Relaxed structures: Sc2Pd5Au5

In Sc2Pd5Au5, one Au atom in 15 (next to 4 Au, 6 Pd and 2 Sc) was replaced by Cu, Zn or Cd. All runs used one cell of 36 atoms, in which the atoms and the lattice relaxed.

Sc2Pd5Au5 (C2/m), relaxed in r2SCAN:
{"group": "C2/m", "cell": {"a": 12.28, "b": 3.952, "c": 9.12, "beta": 116.32}, "sites": [["Au", "2d", 0, 0.5, 0.5], ["Au", "4i", 0.1639, 0.5, 0.9971], ["Au", "4i", 0.2475, 0, 0.2537], ["Pd", "2a", 0, 0, 0], ["Pd", "4i", 0.0775, 0, 0.7481], ["Pd", "4i", 0.1651, 0, 0.4995], ["Sc", "4i", 0.0828, 0.5, 0.2558]]}

Sc2Pd5Au5 (C2/m), relaxed in PBEsol:
{"group": "C2/m", "cell": {"a": 12.157, "b": 3.93, "c": 9.025, "beta": 116.46}, "sites": [["Au", "2d", 0, 0.5, 0.5], ["Au", "4i", 0.1645, 0.5, 0.9977], ["Au", "4i", 0.248, 0, 0.2535], ["Pd", "2a", 0, 0, 0], ["Pd", "4i", 0.0783, 0, 0.7485], ["Pd", "4i", 0.1651, 0, 0.5], ["Sc", "4i", 0.083, 0.5, 0.2555]]}

Sc2Pd5Au5 (C2/m), relaxed in HSE06:
{"group": "C2/m", "cell": {"a": 12.325, "b": 3.944, "c": 9.148, "beta": 116.54}, "sites": [["Au", "2d", 0, 0.5, 0.5], ["Au", "4i", 0.1646, 0.5, 0.998], ["Au", "4i", 0.2482, 0, 0.2533], ["Pd", "2a", 0, 0, 0], ["Pd", "4i", 0.077, 0, 0.7484], ["Pd", "4i", 0.1653, 0, 0.4994], ["Sc", "4i", 0.0827, 0.5, 0.257]]}

Sc2Pd5Au5 (C2/m), relaxed in HSE12s:
{"group": "C2/m", "cell": {"a": 12.377, "b": 3.921, "c": 9.191, "beta": 116.78}, "sites": [["Au", "2d", 0, 0.5, 0.5], ["Au", "4i", 0.165, 0.5, 0.9986], ["Au", "4i", 0.2489, 0, 0.2538], ["Pd", "2a", 0, 0, 0], ["Pd", "4i", 0.0767, 0, 0.7489], ["Pd", "4i", 0.1652, 0, 0.4986], ["Sc", "4i", 0.0826, 0.5, 0.2575]]}

Cu substituting for Au (next to 4 Au, 6 Pd and 2 Sc) in Sc2Pd5Au5 (C2/m), 1 in 15, relaxed in r2SCAN:
36
Lattice="6.1289 -5.923 0.0015 -6.1289 -5.923 -0.0015 4.0571 0 -8.1242" pbc="T T T"
Au 2.035 -9.867 -8.105
Au -0.051 -7.859 -8.089
Pd -2.054 -5.923 -8.072
Au 2.016 -5.923 -8.083
Au -0.051 -3.987 -8.089
Au 2.035 -1.979 -8.105
Pd 2.062 -7.884 -6.081
Au 6.057 -7.892 -6.062
Cu 0.026 -5.923 -6.055
Pd 8.204 -5.923 -6.076
Pd 2.062 -3.962 -6.081
Au 6.057 -3.954 -6.062
Sc 4.049 -9.891 -6.044
Sc 4.026 -5.923 -6.045
Sc 4.049 -1.955 -6.044
Au 2.025 -9.874 -4.064
Pd 0 -7.857 -4.113
Pd 4.051 -7.9 -4.064
Pd -2.036 -5.923 -4.128
Au 2.001 -5.923 -4.09
Pd 0 -3.989 -4.113
Pd 4.051 -3.946 -4.064
Au 2.025 -1.973 -4.064
Pd 6.127 -5.923 -4.05
Sc 0.024 -9.864 -2.074
Au -2.006 -7.885 -2.071
Sc 0.023 -5.923 -2.081
Au 4.121 -5.923 -2.059
Au -2.006 -3.961 -2.071
Sc 0.024 -1.982 -2.074
Pd 1.967 -7.909 -2.046
Pd -4.166 -5.923 -2.035
Pd 1.967 -3.937 -2.046
Pd -0.002 -7.901 -0.001
Au 2.018 -5.923 -0.028
Pd -0.002 -3.945 -0.001

Cu substituting for Au (next to 4 Au, 6 Pd and 2 Sc) in Sc2Pd5Au5 (C2/m), 1 in 15, relaxed in PBEsol:
36
Lattice="6.0691 -5.8865 -0.0021 -6.0691 -5.8865 0.0021 4.0224 0 -8.0386" pbc="T T T"
Au 2.015 -9.807 -8.022
Pd 4.021 -7.853 -8.037
Au -0.041 -7.813 -8.006
Pd -2.03 -5.886 -7.992
Au 1.999 -5.886 -8.001
Au -0.041 -3.96 -8.006
Pd 4.021 -3.92 -8.037
Au 2.015 -1.966 -8.022
Sc 4.017 -9.831 -5.984
Pd 2.039 -7.834 -6.018
Au 6.009 -7.847 -6.002
Cu 0.028 -5.886 -5.995
Sc 3.997 -5.886 -5.983
Pd 8.122 -5.886 -6.019
Pd 2.039 -3.939 -6.018
Au 6.009 -3.926 -6.002
Sc 4.017 -1.941 -5.984
Pd 0.003 -7.809 -4.065
Pd -2.022 -5.886 -4.068
Pd 0.003 -3.963 -4.065
Au 2.008 -9.811 -4.023
Pd 4.012 -7.852 -4.019
Au 1.987 -5.886 -4.043
Pd 6.072 -5.886 -4.015
Pd 4.012 -3.921 -4.019
Au 2.008 -1.962 -4.023
Sc 0.021 -9.803 -2.052
Sc 0.019 -5.886 -2.052
Sc 0.021 -1.97 -2.052
Pd 1.958 -7.858 -2.022
Au -1.993 -7.838 -2.042
Pd -4.114 -5.886 -2.013
Au 4.076 -5.886 -2.038
Au -1.993 -3.935 -2.042
Pd 1.958 -3.915 -2.022
Au 2.004 -5.886 -0.022

Cu substituting for Au (next to 4 Au, 6 Pd and 2 Sc) in Sc2Pd5Au5 (C2/m), 1 in 15, relaxed in HSE06:
36
Lattice="6.1538 -5.9093 -0.0085 -6.1538 -5.9093 0.0085 4.0869 0 -8.1461" pbc="T T T"
Au 2.049 -9.843 -8.13
Au -0.033 -7.843 -8.105
Pd -2.054 -5.909 -8.086
Au 2.038 -5.909 -8.113
Au -0.033 -3.976 -8.105
Au 2.049 -1.975 -8.13
Sc 4.064 -9.864 -6.052
Pd 2.092 -7.865 -6.097
Au 6.103 -7.878 -6.087
Cu 0.052 -5.909 -6.069
Sc 4.049 -5.909 -6.053
Pd 8.254 -5.909 -6.105
Pd 2.092 -3.954 -6.097
Au 6.103 -3.941 -6.087
Sc 4.064 -1.955 -6.052
Au 2.038 -9.851 -4.076
Pd 4.079 -7.885 -4.079
Pd 0.005 -7.839 -4.115
Pd -2.048 -5.909 -4.123
Au 2.026 -5.909 -4.092
Pd 6.154 -5.909 -4.069
Pd 0.005 -3.98 -4.115
Pd 4.079 -3.934 -4.079
Au 2.038 -1.968 -4.076
Sc 0.032 -9.84 -2.09
Au -2.021 -7.867 -2.067
Pd 1.971 -7.89 -2.05
Sc 0.032 -5.909 -2.095
Au 4.132 -5.909 -2.066
Au -2.021 -3.952 -2.067
Pd 1.971 -3.928 -2.05
Sc 0.032 -1.979 -2.09
Pd -4.191 -5.909 -2.029
Pd -0.001 -7.884 0
Au 2.032 -5.909 -0.023
Pd -0.001 -3.935 0

Cu substituting for Au (next to 4 Au, 6 Pd and 2 Sc) in Sc2Pd5Au5 (C2/m), 1 in 15, relaxed in HSE12s:
36
Lattice="6.1758 -5.8832 -0.0186 -6.1758 -5.8832 0.0186 4.1149 0 -8.1694" pbc="T T T"
Au 2.067 -9.798 -8.155
Au 2.067 -1.968 -8.155
Au -0.02 -7.807 -8.117
Pd -2.051 -5.883 -8.099
Au 2.06 -5.883 -8.139
Au -0.02 -3.959 -8.117
Sc 4.083 -9.817 -6.069
Pd 2.115 -7.83 -6.115
Au 6.14 -7.843 -6.107
Cu 0.078 -5.883 -6.078
Sc 4.07 -5.883 -6.068
Pd 8.297 -5.883 -6.135
Pd 2.115 -3.936 -6.115
Au 6.14 -3.923 -6.107
Sc 4.083 -1.949 -6.069
Au 2.052 -9.808 -4.087
Pd 4.103 -7.851 -4.098
Pd 0.012 -7.804 -4.12
Pd -2.048 -5.883 -4.133
Au 2.044 -5.883 -4.1
Pd 6.18 -5.883 -4.083
Pd 0.012 -3.963 -4.12
Pd 4.103 -3.915 -4.098
Au 2.052 -1.958 -4.087
Sc 0.037 -9.796 -2.098
Pd 1.976 -7.857 -2.054
Au -2.031 -7.831 -2.072
Sc 0.04 -5.883 -2.104
Au 4.145 -5.883 -2.08
Au -2.031 -3.936 -2.072
Pd 1.976 -3.909 -2.054
Sc 0.037 -1.971 -2.098
Pd -4.21 -5.883 -2.021
Pd -0.001 -7.849 0.001
Au 2.041 -5.883 -0.023
Pd -0.001 -3.917 0.001

Zn substituting for Au (next to 4 Au, 6 Pd and 2 Sc) in Sc2Pd5Au5 (C2/m), 1 in 15, relaxed in r2SCAN:
36
Lattice="6.1457 -5.9106 0.0086 -6.1457 -5.9106 -0.0086 4.0587 0 -8.1406" pbc="T T T"
Au 2.021 -9.842 -8.129
Au -0.065 -7.842 -8.106
Pd -2.08 -5.911 -8.086
Au 2.019 -5.911 -8.119
Au -0.065 -3.979 -8.106
Au 2.021 -1.979 -8.129
Sc 4.018 -9.838 -6.066
Pd 2.059 -7.859 -6.092
Au 6.064 -7.874 -6.075
Sc 4.035 -5.911 -6.063
Pd 8.214 -5.911 -6.083
Pd 2.059 -3.962 -6.092
Au 6.064 -3.947 -6.075
Sc 4.018 -1.983 -6.066
Zn 0.104 -5.911 -6.004
Pd -2.039 -5.911 -4.176
Au 2.023 -9.857 -4.071
Pd 4.057 -7.888 -4.074
Pd -0.001 -7.847 -4.12
Au 2.039 -5.911 -4.063
Pd -0.001 -3.974 -4.12
Pd 4.057 -3.933 -4.074
Au 2.023 -1.964 -4.071
Pd 6.135 -5.911 -4.05
Sc 0.021 -9.844 -2.075
Au -2.016 -7.86 -2.087
Pd 1.967 -7.9 -2.05
Sc 0.023 -5.911 -2.091
Au 4.137 -5.911 -2.051
Au -2.016 -3.961 -2.087
Pd 1.967 -3.921 -2.05
Sc 0.021 -1.977 -2.075
Pd -4.189 -5.911 -2.045
Pd -0.005 -7.884 -0.006
Au 2.02 -5.911 -0.034
Pd -0.005 -3.937 -0.006

Zn substituting for Au (next to 4 Au, 6 Pd and 2 Sc) in Sc2Pd5Au5 (C2/m), 1 in 15, relaxed in PBEsol:
36
Lattice="6.0842 -5.8779 0.0036 -6.0842 -5.8779 -0.0036 4.0247 0 -8.0533" pbc="T T T"
Au 2.003 -9.788 -8.043
Au -0.052 -7.802 -8.023
Pd -2.052 -5.878 -8
Au 2.003 -5.878 -8.035
Au -0.052 -3.953 -8.023
Au 2.003 -1.968 -8.043
Sc 3.986 -9.784 -6.003
Pd 2.04 -7.816 -6.027
Au 6.015 -7.834 -6.014
Zn 0.095 -5.878 -5.953
Sc 4.006 -5.878 -5.999
Pd 8.131 -5.878 -6.024
Pd 2.04 -3.94 -6.027
Au 6.015 -3.922 -6.014
Sc 3.986 -1.971 -6.003
Pd 0.001 -7.803 -4.073
Pd -2.028 -5.878 -4.107
Pd 0.001 -3.953 -4.073
Au 2.006 -9.8 -4.029
Pd 4.02 -7.844 -4.026
Au 2.021 -5.878 -4.02
Pd 6.079 -5.878 -4.016
Pd 4.02 -3.912 -4.026
Au 2.006 -1.956 -4.029
Sc 0.019 -9.789 -2.052
Au -2 -7.82 -2.056
Sc 0.02 -5.878 -2.063
Au -2 -3.936 -2.056
Sc 0.019 -1.967 -2.052
Pd 1.959 -7.851 -2.028
Pd -4.135 -5.878 -2.021
Au 4.094 -5.878 -2.029
Pd 1.959 -3.905 -2.028
Pd -0.003 -7.841 -0.004
Au 2.007 -5.878 -0.028
Pd -0.003 -3.915 -0.004

Zn substituting for Au (next to 4 Au, 6 Pd and 2 Sc) in Sc2Pd5Au5 (C2/m), 1 in 15, relaxed in HSE06:
36
Lattice="6.1687 -5.9003 -0.0048 -6.1687 -5.9003 0.0048 4.0917 0 -8.1618" pbc="T T T"
Au 2.038 -9.823 -8.153
Au 2.038 -1.978 -8.153
Au -0.042 -7.829 -8.116
Pd -2.072 -5.9 -8.092
Au 2.044 -5.9 -8.146
Au -0.042 -3.972 -8.116
Sc 4.034 -9.816 -6.074
Au 6.111 -7.864 -6.1
Pd 2.091 -7.844 -6.107
Sc 4.062 -5.9 -6.069
Pd 8.263 -5.9 -6.115
Pd 2.091 -3.956 -6.107
Au 6.111 -3.936 -6.1
Sc 4.034 -1.985 -6.074
Zn 0.132 -5.9 -6.016
Pd -2.044 -5.9 -4.172
Au 2.038 -9.84 -4.083
Pd 4.086 -7.876 -4.087
Pd 0.007 -7.83 -4.128
Au 2.064 -5.9 -4.068
Pd 6.163 -5.9 -4.07
Pd 0.007 -3.971 -4.128
Pd 4.086 -3.924 -4.087
Au 2.038 -1.96 -4.083
Sc 0.031 -9.827 -2.09
Pd 1.971 -7.886 -2.055
Au -2.028 -7.846 -2.084
Sc 0.034 -5.9 -2.105
Au 4.148 -5.9 -2.059
Au -2.028 -3.954 -2.084
Pd 1.971 -3.914 -2.055
Sc 0.031 -1.974 -2.09
Pd -4.209 -5.9 -2.036
Pd -0.004 -7.871 -0.005
Au 2.034 -5.9 -0.03
Pd -0.004 -3.93 -0.005

Zn substituting for Au (next to 4 Au, 6 Pd and 2 Sc) in Sc2Pd5Au5 (C2/m), 1 in 15, relaxed in HSE12s:
36
Lattice="6.1793 -5.8885 -0.0129 -6.1793 -5.8885 0.0129 4.1095 0 -8.1763" pbc="T T T"
Au 2.051 -9.802 -8.169
Au 2.06 -5.889 -8.161
Au 2.051 -1.975 -8.169
Au -0.032 -7.813 -8.12
Pd -2.065 -5.889 -8.097
Au -0.032 -3.964 -8.12
Sc 4.045 -9.794 -6.084
Pd 2.105 -7.828 -6.119
Au 6.135 -7.848 -6.113
Sc 4.077 -5.889 -6.077
Pd 8.288 -5.889 -6.136
Pd 2.105 -3.949 -6.119
Au 6.135 -3.929 -6.113
Sc 4.045 -1.983 -6.084
Zn 0.154 -5.889 -6.019
Pd -2.038 -5.889 -4.181
Au 2.047 -9.822 -4.09
Pd 4.1 -7.861 -4.101
Pd 0.011 -7.813 -4.131
Au 2.075 -5.889 -4.073
Pd 6.176 -5.889 -4.079
Pd 0.011 -3.964 -4.131
Pd 4.1 -3.916 -4.101
Au 2.047 -1.955 -4.09
Sc 0.034 -9.808 -2.095
Pd 1.972 -7.873 -2.056
Au -2.034 -7.829 -2.087
Sc 0.039 -5.889 -2.111
Au 4.151 -5.889 -2.068
Au -2.034 -3.948 -2.087
Pd 1.972 -3.904 -2.056
Sc 0.034 -1.969 -2.095
Pd -4.218 -5.889 -2.028
Pd -0.005 -7.855 -0.004
Au 2.038 -5.889 -0.029
Pd -0.005 -3.922 -0.004

Cd substituting for Au (next to 4 Au, 6 Pd and 2 Sc) in Sc2Pd5Au5 (C2/m), 1 in 15, relaxed in r2SCAN:
36
Lattice="6.1597 -5.9244 0.0093 -6.1597 -5.9244 -0.0093 4.0671 0 -8.1738" pbc="T T T"
Au 2.027 -9.873 -8.164
Au 2.045 -5.924 -8.176
Au 2.027 -1.976 -8.164
Pd -2.09 -5.924 -8.129
Sc 3.994 -9.822 -6.088
Pd 2.088 -7.901 -6.115
Au 6.08 -7.898 -6.098
Cd 0.047 -5.924 -6.079
Sc 4.05 -5.924 -6.089
Pd 8.241 -5.924 -6.103
Au 6.08 -3.951 -6.098
Pd 2.088 -3.948 -6.115
Sc 3.994 -2.027 -6.088
Pd -2.072 -5.924 -4.154
Au 2.029 -9.885 -4.076
Pd -0.002 -7.904 -4.093
Pd 4.069 -7.9 -4.086
Au 2.065 -5.924 -4.064
Pd 6.152 -5.924 -4.068
Pd -0.002 -3.945 -4.093
Pd 4.069 -3.949 -4.086
Au 2.029 -1.964 -4.076
Sc 0.019 -9.873 -2.082
Au -2.02 -7.888 -2.091
Pd 1.977 -7.905 -2.062
Sc 0.023 -5.924 -2.114
Au 4.153 -5.924 -2.055
Au -2.02 -3.96 -2.091
Pd 1.977 -3.944 -2.062
Sc 0.019 -1.976 -2.082
Pd -4.2 -5.924 -2.049
Au 2.028 -9.874 -0.002
Pd -0.003 -7.897 -0.011
Au 2.025 -5.924 -0.03
Pd -0.003 -3.952 -0.011
Au 2.028 -1.975 -0.002

Cd substituting for Au (next to 4 Au, 6 Pd and 2 Sc) in Sc2Pd5Au5 (C2/m), 1 in 15, relaxed in PBEsol:
36
Lattice="6.1 -5.8903 0.004 -6.1 -5.8903 -0.004 4.0345 0 -8.0817" pbc="T T T"
Au 2.01 -9.816 -8.073
Au 2.01 -1.965 -8.073
Pd -2.065 -5.89 -8.043
Sc 3.967 -9.769 -6.022
Pd 2.067 -7.854 -6.047
Au 6.033 -7.854 -6.034
Cd 0.04 -5.89 -6.013
Sc 4.019 -5.89 -6.022
Pd 8.159 -5.89 -6.042
Pd 2.067 -3.926 -6.047
Au 6.033 -3.927 -6.034
Sc 3.967 -2.011 -6.022
Pd -2.059 -5.89 -4.086
Au 2.012 -9.825 -4.033
Pd 0.002 -7.857 -4.046
Pd 4.033 -7.855 -4.037
Au 2.047 -5.89 -4.019
Pd 6.098 -5.89 -4.032
Pd 0.002 -3.924 -4.046
Pd 4.033 -3.926 -4.037
Au 2.012 -1.956 -4.033
Sc 0.018 -9.816 -2.058
Au -2.004 -7.846 -2.06
Sc 0.021 -5.89 -2.083
Au -2.004 -3.934 -2.06
Sc 0.018 -1.965 -2.058
Pd 1.968 -7.857 -2.038
Pd -4.146 -5.89 -2.024
Au 4.109 -5.89 -2.033
Pd 1.968 -3.924 -2.038
Au 2.014 -9.816 -0.006
Pd -0.001 -7.852 -0.009
Au -2.007 -5.89 -0.005
Au 2.012 -5.89 -0.024
Pd -0.001 -3.928 -0.009
Au 2.014 -1.964 -0.006

Cd substituting for Au (next to 4 Au, 6 Pd and 2 Sc) in Sc2Pd5Au5 (C2/m), 1 in 15, relaxed in HSE06:
36
Lattice="6.1854 -5.9127 -0.0063 -6.1854 -5.9127 0.0063 4.1048 0 -8.1923" pbc="T T T"
Au 2.05 -9.852 -8.185
Au 2.05 -1.973 -8.185
Pd -2.077 -5.913 -8.131
Sc 4.015 -9.8 -6.093
Pd 2.12 -7.883 -6.13
Au 6.132 -7.885 -6.122
Cd 0.072 -5.913 -6.086
Sc 4.08 -5.913 -6.093
Pd 8.295 -5.913 -6.135
Pd 2.12 -3.942 -6.13
Au 6.132 -3.94 -6.122
Sc 4.015 -2.026 -6.093
Pd -2.071 -5.913 -4.152
Au 2.046 -9.865 -4.087
Pd 0.007 -7.885 -4.098
Pd 4.099 -7.885 -4.1
Au 2.088 -5.913 -4.071
Pd 6.185 -5.913 -4.088
Pd 0.007 -3.94 -4.098
Pd 4.099 -3.94 -4.1
Au 2.046 -1.961 -4.087
Sc 0.031 -9.853 -2.096
Au -2.033 -7.872 -2.087
Pd 1.982 -7.89 -2.065
Sc 0.036 -5.913 -2.125
Au 4.166 -5.913 -2.063
Au -2.033 -3.953 -2.087
Pd 1.982 -3.936 -2.065
Sc 0.031 -1.972 -2.096
Pd -4.22 -5.913 -2.038
Au 2.044 -9.853 -0.003
Pd -0.002 -7.882 -0.01
Au -2.034 -5.913 -0.006
Au 2.04 -5.913 -0.026
Pd -0.002 -3.943 -0.01
Au 2.044 -1.972 -0.003

Cd substituting for Au (next to 4 Au, 6 Pd and 2 Sc) in Sc2Pd5Au5 (C2/m), 1 in 15, relaxed in HSE12s:
36
Lattice="6.1955 -5.9012 -0.0144 -6.1955 -5.9012 0.0144 4.1223 0 -8.2066" pbc="T T T"
Au 6.169 -9.834 -8.208
Au 6.169 -1.968 -8.208
Pd -2.068 -5.901 -8.134
Pd 8.319 -5.901 -6.157
Sc 4.026 -9.779 -6.103
Pd 2.134 -7.867 -6.142
Au 6.156 -7.87 -6.134
Cd 0.09 -5.901 -6.091
Sc 4.095 -5.901 -6.101
Pd 2.134 -3.935 -6.142
Au 6.156 -3.932 -6.134
Sc 4.026 -2.023 -6.103
Pd -2.064 -5.901 -4.162
Au 2.055 -9.846 -4.094
Pd 0.01 -7.869 -4.1
Pd 4.113 -7.87 -4.113
Au 2.098 -5.901 -4.076
Pd 6.198 -5.901 -4.096
Pd 0.01 -3.934 -4.1
Pd 4.113 -3.932 -4.113
Au 2.055 -1.956 -4.094
Sc 0.034 -9.835 -2.101
Au -2.039 -7.856 -2.09
Pd 1.984 -7.875 -2.067
Sc 0.041 -5.901 -2.13
Au 4.17 -5.901 -2.073
Au -2.039 -3.947 -2.09
Pd 1.984 -3.927 -2.067
Sc 0.034 -1.968 -2.101
Pd -4.227 -5.901 -2.031
Au -2.059 -9.833 0.006
Pd -0.003 -7.867 -0.01
Au -2.037 -5.901 -0.006
Au 2.044 -5.901 -0.025
Pd -0.003 -3.936 -0.01
Au -2.059 -1.969 0.006
